Relaxed structures: NbMnFeAl

Films of NbMnFeAl with (110) faces were cut to different thicknesses. Each has the bulk's composition, and bare surfaces. The in-plane lattice was held at the bulk's, and all atoms relaxed.

The (110) surface of NbMnFeAl (F-43m), 4.2 Å film, spin-polarized, relaxed in PBEsol:
8
Lattice="5.8861 0 0 0 4.1621 0 0 0 15.0811" pbc="T T F"
Al 0.032 2.081 6.311
Nb 2.903 2.081 6.424
Mn 4.52 0 6.645
Fe 1.374 0 6.731
Mn 1.576 2.081 8.436
Fe 4.317 2.081 8.35
Nb 5.846 0 8.657
Al 2.976 0 8.77

The (110) surface of NbMnFeAl (F-43m), 6.2 Å film, spin-polarized, relaxed in PBEsol:
12
Lattice="5.8861 0 0 0 4.1621 0 0 0 17.1622" pbc="T T F"
Al 0.034 2.081 6.391
Mn 4.432 0 6.505
Nb 2.882 2.081 6.505
Fe 1.461 0 6.643
Nb 0.012 0 8.581
Al 2.953 0 8.581
Mn 1.517 2.081 8.581
Fe 4.387 2.081 8.581
Fe 1.461 0 10.519
Mn 4.432 0 10.657
Nb 2.882 2.081 10.657
Al 0.034 2.081 10.771

The (110) surface of NbMnFeAl (F-43m), 8.3 Å film, spin-polarized, relaxed in PBEsol:
16
Lattice="5.8861 0 0 0 4.1621 0 0 0 19.2433" pbc="T T F"
Al 0.02 2.081 6.397
Mn 4.409 0 6.516
Nb 2.878 2.081 6.488
Fe 1.469 0 6.665
Mn 1.515 2.081 8.541
Fe 4.399 2.081 8.53
Nb 0.01 0 8.602
Al 2.957 0 8.628
Al 0.014 2.081 10.615
Nb 2.953 2.081 10.641
Fe 1.456 0 10.713
Mn 4.459 0 10.702
Fe 4.412 2.081 12.578
Mn 1.466 2.081 12.727
Al 2.963 0 12.846
Nb 5.821 0 12.755

The (110) surface of NbMnFeAl (F-43m), 10.4 Å film, spin-polarized, relaxed in PBEsol:
20
Lattice="5.8861 0 0 0 4.1621 0 0 0 21.3245" pbc="T T F"
Al 0.016 2.081 6.41
Mn 4.4 0 6.502
Nb 2.879 2.081 6.49
Fe 1.471 0 6.652
Mn 1.505 2.081 8.536
Fe 4.397 2.081 8.535
Nb 0.002 0 8.605
Al 2.956 0 8.621
Fe 1.477 0 10.662
Mn 4.439 0 10.662
Al 0.014 2.081 10.662
Nb 2.963 2.081 10.662
Nb 0.002 0 12.72
Al 2.956 0 12.704
Mn 1.505 2.081 12.789
Fe 4.397 2.081 12.79
Fe 1.471 0 14.672
Mn 4.4 0 14.822
Nb 2.879 2.081 14.835
Al 0.016 2.081 14.914
